Relaxed structures: SnSi3

In SnSi3, every Sn atom was replaced by C, Ge or Pb. Each began in the structure of SnSi3, and the atoms and the lattice relaxed within its symmetry.

SnSi3 (P3m1), relaxed in r2SCAN (VASP):
{"group": "P3m1", "cell": {"a": 4.024, "c": 20.063}, "sites": [["Si", "1b", "1/3", "2/3", 0.1517], ["Si", "1b", "1/3", "2/3", 0.3669], ["Si", "1b", "1/3", "2/3", 0.4846], ["Si", "1b", "1/3", "2/3", 0.6759], ["Si", "1c", "2/3", "1/3", 0.1874], ["Si", "1c", "2/3", "1/3", 0.5212], ["Si", "1c", "2/3", "1/3", 0.6399], ["Si", "1c", "2/3", "1/3", 0.8555], ["Si", "1c", "2/3", "1/3", 0.972], ["Sn", "1b", "1/3", "2/3", 0.0217], ["Sn", "1b", "1/3", "2/3", 0.8058], ["Sn", "1c", "2/3", "1/3", 0.3175]]}

SnSi3 (P3m1), relaxed in PBEsol (VASP):
{"group": "P3m1", "cell": {"a": 4.013, "c": 20.0}, "sites": [["Si", "1b", "1/3", "2/3", 0.1523], ["Si", "1b", "1/3", "2/3", 0.3675], ["Si", "1b", "1/3", "2/3", 0.4854], ["Si", "1b", "1/3", "2/3", 0.6748], ["Si", "1c", "2/3", "1/3", 0.1876], ["Si", "1c", "2/3", "1/3", 0.521], ["Si", "1c", "2/3", "1/3", 0.6397], ["Si", "1c", "2/3", "1/3", 0.8552], ["Si", "1c", "2/3", "1/3", 0.9719], ["Sn", "1b", "1/3", "2/3", 0.0223], ["Sn", "1b", "1/3", "2/3", 0.8046], ["Sn", "1c", "2/3", "1/3", 0.3176]]}

CSi3 (P3m1), relaxed in r2SCAN (VASP):
{"group": "P3m1", "cell": {"a": 3.412, "c": 17.552}, "sites": [["C", "1b", "1/3", "2/3", 0.022], ["C", "1b", "1/3", "2/3", 0.8233], ["C", "1c", "2/3", "1/3", 0.2998], ["Si", "1b", "1/3", "2/3", 0.1307], ["Si", "1b", "1/3", "2/3", 0.3309], ["Si", "1b", "1/3", "2/3", 0.4646], ["Si", "1b", "1/3", "2/3", 0.7143], ["Si", "1c", "2/3", "1/3", 0.1909], ["Si", "1c", "2/3", "1/3", 0.523], ["Si", "1c", "2/3", "1/3", 0.6549], ["Si", "1c", "2/3", "1/3", 0.8555], ["Si", "1c", "2/3", "1/3", 0.9902]]}

GeSi3 (P3m1), relaxed in r2SCAN (VASP):
{"group": "P3m1", "cell": {"a": 3.866, "c": 19.179}, "sites": [["Ge", "1b", "1/3", "2/3", 0.0211], ["Ge", "1b", "1/3", "2/3", 0.8112], ["Ge", "1c", "2/3", "1/3", 0.3133], ["Si", "1b", "1/3", "2/3", 0.147], ["Si", "1b", "1/3", "2/3", 0.3567], ["Si", "1b", "1/3", "2/3", 0.48], ["Si", "1b", "1/3", "2/3", 0.6854], ["Si", "1c", "2/3", "1/3", 0.1873], ["Si", "1c", "2/3", "1/3", 0.521], ["Si", "1c", "2/3", "1/3", 0.6447], ["Si", "1c", "2/3", "1/3", 0.8546], ["Si", "1c", "2/3", "1/3", 0.9777]]}

PbSi3 (P3m1), relaxed in r2SCAN (VASP):
{"group": "P3m1", "cell": {"a": 4.067, "c": 20.417}, "sites": [["Pb", "1b", "1/3", "2/3", 0.0229], ["Pb", "1b", "1/3", "2/3", 0.8025], ["Pb", "1c", "2/3", "1/3", 0.3189], ["Si", "1b", "1/3", "2/3", 0.1541], ["Si", "1b", "1/3", "2/3", 0.3712], ["Si", "1b", "1/3", "2/3", 0.4865], ["Si", "1b", "1/3", "2/3", 0.6715], ["Si", "1c", "2/3", "1/3", 0.1876], ["Si", "1c", "2/3", "1/3", 0.5212], ["Si", "1c", "2/3", "1/3", 0.6379], ["Si", "1c", "2/3", "1/3", 0.8562], ["Si", "1c", "2/3", "1/3", 0.9696]]}

PbSi3 (P3m1), relaxed in PBEsol (VASP):
{"group": "P3m1", "cell": {"a": 4.056, "c": 20.359}, "sites": [["Pb", "1b", "1/3", "2/3", 0.0232], ["Pb", "1b", "1/3", "2/3", 0.8017], ["Pb", "1c", "2/3", "1/3", 0.3184], ["Si", "1b", "1/3", "2/3", 0.1542], ["Si", "1b", "1/3", "2/3", 0.3722], ["Si", "1b", "1/3", "2/3", 0.4877], ["Si", "1b", "1/3", "2/3", 0.6707], ["Si", "1c", "2/3", "1/3", 0.1872], ["Si", "1c", "2/3", "1/3", 0.5214], ["Si", "1c", "2/3", "1/3", 0.638], ["Si", "1c", "2/3", "1/3", 0.8558], ["Si", "1c", "2/3", "1/3", 0.9695]]}

GeSi3 (P3m1), held on the lattice of SnSi3, relaxed in r2SCAN (VASP):
{"group": "P3m1", "cell": {"a": 4.024, "c": 20.063}, "sites": [["Ge", "1b", "1/3", "2/3", 0.0206], ["Ge", "1b", "1/3", "2/3", 0.8115], ["Ge", "1c", "2/3", "1/3", 0.3138], ["Si", "1b", "1/3", "2/3", 0.147], ["Si", "1b", "1/3", "2/3", 0.357], ["Si", "1b", "1/3", "2/3", 0.4801], ["Si", "1b", "1/3", "2/3", 0.6851], ["Si", "1c", "2/3", "1/3", 0.1873], ["Si", "1c", "2/3", "1/3", 0.521], ["Si", "1c", "2/3", "1/3", 0.6445], ["Si", "1c", "2/3", "1/3", 0.8546], ["Si", "1c", "2/3", "1/3", 0.9774]]}

GeSi3 (P3m1), held on the lattice of SnSi3, relaxed in PBEsol (VASP):
{"group": "P3m1", "cell": {"a": 4.013, "c": 20.0}, "sites": [["Ge", "1b", "1/3", "2/3", 0.0207], ["Ge", "1b", "1/3", "2/3", 0.8113], ["Ge", "1c", "2/3", "1/3", 0.3137], ["Si", "1b", "1/3", "2/3", 0.1471], ["Si", "1b", "1/3", "2/3", 0.357], ["Si", "1b", "1/3", "2/3", 0.4801], ["Si", "1b", "1/3", "2/3", 0.6851], ["Si", "1c", "2/3", "1/3", 0.1874], ["Si", "1c", "2/3", "1/3", 0.521], ["Si", "1c", "2/3", "1/3", 0.6445], ["Si", "1c", "2/3", "1/3", 0.8545], ["Si", "1c", "2/3", "1/3", 0.9775]]}
